La2Rh6BC (Fm-3m)

La2Rh6BC was derived from SmRh3C (Pm-3m) by replacing 50% of the C by B in an ordered pattern, then replacing Sm by La.

How was it computed?
Structure relaxed by PBEsol in our DFT code. Relaxed separately: the hybrid HSE06 (our DFT code) and the machine-learned potential MACE-MPA-0.

Computing times, on virtual CPUs of a shared AMD EPYC server
Method | k-points | One run
PBEsol (our DFT code) | 8×8×8 | 29 s on 1 CPU
r2SCAN (our DFT code) | 8×8×8 | 25 s on 1 CPU
MS1 (VASP) | 8×8×8 | not given
HSE06 (our DFT code) | 8×8×8 | 3.8 min on 12 CPUs
HISS (our DFT code) | 8×8×8 | 4.5 min on 16 CPUs
MACE-MPA-0 | n/a | under 1 s on 1 CPU
One run is the wall time to compute the 10-atom cell from scratch, at fixed geometry with those k-points, plus any analysis of its bands, orbitals and charges, which differs between methods.

The formation energy's elemental references include diamond-cubic C. HSE06 tends to make a metal's bands too wide and its moments too large, so a GGA is often nearer to measurement. The density of states is a broadened average over interpolated bands, and can be 20% or more from the value at the Fermi level itself.

Where are the atoms?
data_La2Rh6BC
_symmetry_space_group_name_H-M 'Fm-3m'
_symmetry_Int_Tables_number 225
_cell_length_a 8.42
_cell_length_b 8.42
_cell_length_c 8.42
_cell_angle_alpha 90
_cell_angle_beta 90
_cell_angle_gamma 90
loop_
_atom_site_label
_atom_site_fract_x
_atom_site_fract_y
_atom_site_fract_z
B1 0 0 0.5
C1 0 0 0
Rh1 0 0 0.2463
La1 0.25 0.25 0.25

What is known of its stability?
At 0 K, PBEsol finds no imaginary vibration at the zone centre.

What does the calculation predict?
Property | Method and value
Formation energy (eV/atom) | PBEsol gives −0.550, HSE06 gives −0.754, MACE-MPA-0 gives −0.589
Volume per atom (Å³) | PBEsol gives 14.92, HSE06 gives 15.07, MACE-MPA-0 gives 15.47
Bulk modulus (GPa) | PBEsol gives 194, MACE-MPA-0 gives 163
Density of states at E_F (states/eV per atom) | PBEsol gives 0.52, HSE06 gives 0.29
Shear modulus (GPa) | PBEsol gives 67, MACE-MPA-0 gives 55
Debye temperature from elasticity (K) | PBEsol gives 347, MACE-MPA-0 gives 316

It has no band gap in PBEsol, and the states at the Fermi level are mainly Rh d. It has none in HSE06 or HISS either.